Sr2PbS3 (P-3m1)

Sr2PbS3 was derived from Mg2PbS3 (P-3m1) by replacing Mg by Sr.

Method
VASP relaxed the cell in r2SCAN, with PBE PAW potentials (S, Sr_sv, Pb_d), a 520 eV cutoff, Gaussian smearing of 0.1 eV. That geometry also served for the hybrid HSE06 (VASP).

Computing times, on virtual CPUs of a shared Intel Xeon server
Method | k-points | One run
r2SCAN (VASP) | 7×7×2 | 1.9 min on 1 CPU
TASK (VASP) | 7×7×2 | 93 s on 1 CPU
r2SCAN+D3(BJ) (VASP) | 7×7×2 | 2.4 min on 1 CPU
DSH (VASP) | 4×4×1 | 2.2 min on 1 CPU
HSE06 (VASP) | 10×10×4 | 15 min on 16 CPUs
One run is the wall time to compute the 6-atom cell from scratch, at fixed geometry with those k-points, plus any analysis of its bands, orbitals and charges, which differs between methods. HSE06 (VASP) takes its exact exchange from every second k-point along each axis. One run of DSH (VASP) leaves out the run for its permittivity.

Spin-orbit coupling is left out of the gap, though the crystal holds Pb. The formation energy's elemental references include the S8 molecule. A mobility here is the drift mobility that phonons alone allow, with no impurities, defects or alloy disorder; a Hall mobility can be 0.6 to 2 times that. It is from the Boltzmann equation at the r2SCAN geometry, with bands fitted to a separate HSE06 run and spin–orbit coupling added. The phonons and couplings are PBEsol's, as the program for them takes no meta-GGA. The phonons are adjusted to match the speeds of sound and zone-centre vibrations of r2SCAN (VASP), and PBEsol's permittivity is lowered by a rule tuned to measured ones. In tests with r2SCAN the mobility was 0.7 to 1.2 times the highest measured one for the purest crystals (Si, Ge, GaAs and InP). Across 33 crystals this ratio was typically 1.3, as it was with PBEsol, and between 0.8 and 5 in four cases out of five. A change of under about 10% can be numerical.

Properties
Property | Method and value
Band gap (eV) | r2SCAN gives 2.45, HSE06 gives 2.78
Formation energy (eV/atom) | r2SCAN gives −1.863
Volume per atom (Å³) | r2SCAN gives 27.42
Electron mobility at 300 K (mean over directions), in cm²/(V s) | r2SCAN gives 43.6

In r2SCAN the gap is direct; the valence edge is mainly S p; the conduction edge is mainly Pb p and S s.

Stability
At 0 K, r2SCAN finds no imaginary vibration at the zone centre.

Structure
data_Sr2PbS3
_symmetry_space_group_name_H-M 'P-3m1'
_symmetry_Int_Tables_number 164
_cell_length_a 4.263
_cell_length_b 4.263
_cell_length_c 10.453
_cell_angle_alpha 90
_cell_angle_beta 90
_cell_angle_gamma 120
loop_
_atom_site_label
_atom_site_fract_x
_atom_site_fract_y
_atom_site_fract_z
Sr1 0.3333 0.6667 0.3325
S1 0 0 0.5
S2 0.6667 0.3333 0.1677
Pb1 0 0 0